Crystal record: MgZrPbO5 (P-1)

This crystal was modelled from CaZrGeO5 (P-1) by replacing Ge by Pb, then replacing Ca by Mg.

Method
The geometry is from r2SCAN (500 eV cutoff) under symmetry constraints. Single-point runs followed with the hybrid HSE06. Values from PBEsol follow a separate relaxation.

Computing times, on virtual CPUs of a shared AMD EPYC server
Method | k-points | One run
r2SCAN | 6×5×4 | 2 min on 1 CPU
PBEsol | 6×5×4 | 80 s on 1 CPU
r2SCAN (second run) | 6×5×4 | 70 s on 1 CPU
HSE06 | 3×3×2 | 53 s on 1 CPU
HISS+SOC | 3×3×2 | 4.9 min on 2 CPUs
One run is the wall time to compute the 16-atom cell from scratch, at fixed geometry with those k-points, plus any analysis of its bands, orbitals and charges, which differs between methods.

Spin-orbit coupling is left out of the properties listed below, though the crystal holds Pb.

Structure
{"space_group": "P-1 (No. 2)", "abc_angstrom": [5.413, 6.03, 7.437], "angles": [108.2, 90.05, 116.2], "sites": [["O", "2i", 0.3262, 0.3721, 0.1527], ["O", "2i", 0.1982, 0.0054, 0.7512], ["O", "2i", 0.0129, 0.3599, 0.6463], ["O", "2i", 0.4136, 0.1629, 0.4519], ["O", "2i", 0.256, 0.838, 0.0551], ["Mg", "2i", 0.3688, 0.734, 0.2752], ["Pb", "2i", 0.6355, 0.281, 0.2332], ["Zr", "1a", 0, 0, 0], ["Zr", "1b", 0, 0, 0.5]]}

Properties
Property | r2SCAN | HSE06 | PBEsol
Band gap (eV) | 2.09 | 3.09 | 1.59
Formation energy (eV/atom) | −2.432 | n/a | −2.262
Volume per atom (Å³) | 12.76 | n/a | 12.74
Mean static permittivity | 24.5 | n/a | 26.9
Bulk modulus (GPa) | n/a | n/a | 138

In r2SCAN the gap is nearly direct; the valence edge is mainly O p; the conduction edge is mainly O p and Pb s. The hybrid HISS+SOC in a DFT program disagrees on the band gap, giving 3.90 eV.

Stability
At 0 K, r2SCAN finds no imaginary vibration at the zone centre.